Relaxed structures: Na2MgC2O6

One point defect at a time was put into Na2MgC2O6: Na vacancy; Mg vacancy. The perfect cell has 44 atoms. Its lattice was held, and the atoms relaxed.

Na2MgC2O6 (R-3), relaxed in LDA (VASP):
{"group": "R-3", "cell": {"a": 4.878, "c": 15.839}, "sites": [["C", "6c", 0, 0, 0.4099], ["Mg", "3a", 0, 0, 0], ["Na", "6c", 0, 0, 0.1964], ["O", "18f", 0.0414, 0.5963, 0.2554]]}

A neutral Mg vacancy in Na2MgC2O6 (R-3), 44-atom cell, spin-polarized, relaxed in r2SCAN (VASP):
{"group": "R-3", "cell": {"a": 9.846, "c": 16.18}, "sites": [["C", "6c", 0, 0, 0.4111], ["C", "18f", 0.0074, 0.5027, 0.4122], ["Mg", "9e", 0, 0.5, 0], ["Na", "6c", 0, 0, 0.1822], ["Na", "18f", 0.0027, 0.4955, 0.1977], ["O", "18f", 0.0183, 0.2116, 0.7423], ["O", "18f", 0.0206, 0.7244, 0.7414], ["O", "18f", 0.0384, 0.1462, 0.4128], ["O", "18f", 0.0594, 0.8573, 0.91]]}

A neutral Mg vacancy in Na2MgC2O6 (R-3), 44-atom cell, spin-polarized, relaxed in PBEsol (GPAW):
{"group": "R-3", "cell": {"a": 9.898, "c": 16.288}, "sites": [["C", "6c", 0, 0, 0.4107], ["C", "18f", 0.0074, 0.5041, 0.4133], ["Mg", "9e", 0, 0.5, 0], ["Na", "6c", 0, 0, 0.1868], ["Na", "18f", 0.0005, 0.5059, 0.7991], ["O", "18f", 0.0179, 0.7269, 0.743], ["O", "18f", 0.0191, 0.2162, 0.7417], ["O", "18f", 0.0364, 0.145, 0.4121], ["O", "18f", 0.0658, 0.8648, 0.9084]]}

A neutral Mg vacancy in Na2MgC2O6 (R-3), 44-atom cell, spin-polarized, relaxed in LDA (VASP):
{"group": "R-3", "cell": {"a": 9.756, "c": 15.839}, "sites": [["C", "6c", 0, 0, 0.4113], ["C", "18f", 0.0077, 0.5031, 0.4124], ["Mg", "9e", 0, 0.5, 0], ["Na", "6c", 0, 0, 0.1814], ["Na", "18f", 0.0016, 0.4943, 0.1971], ["O", "18f", 0.0181, 0.2097, 0.7421], ["O", "18f", 0.0196, 0.7227, 0.7418], ["O", "18f", 0.0358, 0.1462, 0.4129], ["O", "18f", 0.0583, 0.8565, 0.9097]]}

A neutral Mg vacancy in Na2MgC2O6 (R-3), 44-atom cell, spin-polarized, relaxed in TPSS (VASP):
{"group": "R-3", "cell": {"a": 9.961, "c": 16.515}, "sites": [["C", "6c", 0, 0, 0.4125], ["C", "18f", 0.0084, 0.4991, 0.4119], ["Mg", "9e", 0, 0.5, 0], ["Na", "6c", 0, 0, 0.1838], ["Na", "18f", 0.0086, 0.4924, 0.2039], ["O", "18f", 0.0148, 0.2102, 0.742], ["O", "18f", 0.0277, 0.7288, 0.7345], ["O", "18f", 0.0484, 0.1477, 0.4144], ["O", "18f", 0.0569, 0.8509, 0.9047]]}
